Trigonal Li3AlGa2O6 from first principles

This crystal was built from CuAlO2 (P3m1; itself made from ZnO by substitution) by replacing Cu by Li, then replacing 66.7% of the Al by Ga in an ordered pattern.

We optimised the atoms and lattice with plane-wave PBE in VASP, keeping the symmetry. We then ran the hybrid PBE0@PBE (GPAW) on the result. For comparison we relaxed it with the machine-learned potential MACE-MPA-0.

Computing times, on virtual CPUs of a shared server
Method | k-points | One run
PBE (VASP) | 6×6×6 | not given
PBE0@PBE (GPAW) | 3×3×3 | 78 s on 2 CPUs
MACE-MPA-0 | n/a | under 1 s on 1 CPU
One run is the wall time to compute the 12-atom cell from scratch, at fixed geometry with those k-points, plus any analysis of its bands, orbitals and charges, which differs between methods.

The crystal is trigonal (P31m). Its primitive cell in extended XYZ format, in Å:
12
Lattice="0 0 5.1513 0 5.4135 0 -4.6882 -2.7068 0" pbc="T T T"
O 0 0 4.365
O -3.125 0 4.495
O -1.563 2.707 4.495
O -3.184 -1.838 2.006
O -1.504 0.868 2.006
O 0 3.677 2.006
Al 0 0 2.669
Ga -3.125 0 2.727
Ga -1.563 2.707 2.727
Li -3.159 -1.824 5.056
Li -1.529 0.883 5.056
Li 0 3.648 5.056

At 0 K, PBE finds no imaginary vibration at the zone centre.

Property | Method and value
Band gap (eV) | PBE gives 1.02, PBE0@PBE gives 3.41
Formation energy (eV/atom) | PBE gives −2.071, MACE-MPA-0 gives −2.204
Volume per atom (Å³) | PBE gives 10.89, MACE-MPA-0 gives 10.90
Bulk modulus (GPa) | PBE gives 84, MACE-MPA-0 gives 89
Harmonic-mean electron mass (m_e) | PBE gives 0.332
Shear modulus (GPa) | PBE gives 44, MACE-MPA-0 gives 44

In PBE the gap is direct in this ordered cell; the valence edge is mainly O p; the conduction edge is mainly Ga s and O s.